Tetragonal Rb2CdFeF6 from first principles

The starting structure is that of K2MgCuF6 (P4/mmm), with Cu replaced by Fe, K replaced by Rb, and Mg replaced by Cd.

Method
VASP relaxed the atoms and the lattice in PBE+U, with PBE PAW potentials (F, Fe_pv, Rb_sv, Cd), a 520 eV cutoff, Gaussian smearing of 0.05 eV, U = 5.3 eV on Fe d and 4×4×3 k-points along the computed cell's own vectors. r2SCAN was run once at that geometry, with no U, from the same starting spins. The spins are collinear and spin–orbit coupling is left out, so no moment has an orbital part. An atom's moment is the part within a sphere round it, so the atoms' moments needn't add up to the cell's. In a test, such moments on V to Ni lay typically 0.2 to 0.4 μB from measured ordered moments. In a test, a search of spin orders like the one below ended with antiparallel spins for three in four known antiferromagnets, and with parallel ones for seven in eight ferromagnets.

Computing times, on virtual CPUs of a shared server
Method | k-points | Work | Runs | Total CPU time
PBE+U (VASP) | 4×4×3 | 1 cell of 20 atoms, relaxed | 8 | 2.4 h
r2SCAN (VASP) | 4×4×3 | 1 cell of 20 atoms, fixed geometry | 1 | 65 min
A total includes any relaxation, mostly from another method's geometry, and further runs for band edges, spin states, other properties or references, whose cells and meshes can differ.

The PBE+U formation energy is against the pure elements, each relaxed by the same method but with no U on Fe. It includes the fitted corrections of Wang et al. (2021) that the Materials Project uses: −0.462 eV for each F and −2.256 eV for each Fe. In a test on known compounds, such values lay typically 0.05 eV per atom from measured enthalpies, and over 0.18 in one case of ten. It doesn't show whether the crystal is stable against other compounds.

Structure
The crystal is tetragonal (P4/mmm). Its 20-atom cell in extended XYZ format, in Å:
20
Lattice="-4.4105 -4.4105 0 -4.4105 4.4105 0 0 0 -8.6527" pbc="T T T"
F 0 0 -6.631
F 0 0 -2.021
F -4.411 -2.205 0
F -4.411 -2.205 -4.326
F -6.616 0 0
F -6.616 0 -4.326
F -4.411 0 -6.631
F -4.411 0 -2.021
F -4.411 2.205 0
F -4.411 2.205 -4.326
F -2.205 0 0
F -2.205 0 -4.326
Fe 0 0 0
Fe -4.411 0 0
Rb -2.205 -2.205 -6.613
Rb -2.205 -2.205 -2.04
Rb -2.205 2.205 -6.613
Rb -2.205 2.205 -2.04
Cd 0 0 -4.326
Cd -4.411 0 -4.326

Spin moments in μB, in the same order of atoms:
PBE+U: 0.02 0.02 0.00 0.00 0.00 0.00 −0.02 −0.02 0.00 0.00 0.00 0.00 3.77 −3.77 0.00 0.00 0.00 0.00 0.00 0.00
r2SCAN: 0.04 0.04 0.00 0.00 0.00 0.00 −0.04 −0.04 0.00 0.00 0.00 0.00 3.68 −3.68 0.00 0.00 0.00 0.00 0.01 −0.01

Results
Net spin moment of the 20-atom cell: PBE+U gives 0.00 μB, r2SCAN gives 0.00 μB
Formation energy: PBE+U gives −2.754 eV/atom
Volume: PBE+U gives 16.83 Å³ per atom

In PBE+U the state given has antiparallel spins that cancel, and a gap at the computed k-points. Its spins started with sizes of 5 μB on Fe. The cell was doubled to hold this order. The crystal was first relaxed from a start with parallel spins, and two other patterns of signs were then tried at that geometry. The lower lay 12 meV per atom of Fe below the first state, so it was relaxed in its turn and is the one given. The first had parallel spins, with a net moment of 8.00 μB for this cell. An order that wasn't tried may lie lower. The relaxation kept the symmetry of the atoms and their starting spins. Any distortions of under 0.02 Å were then averaged out.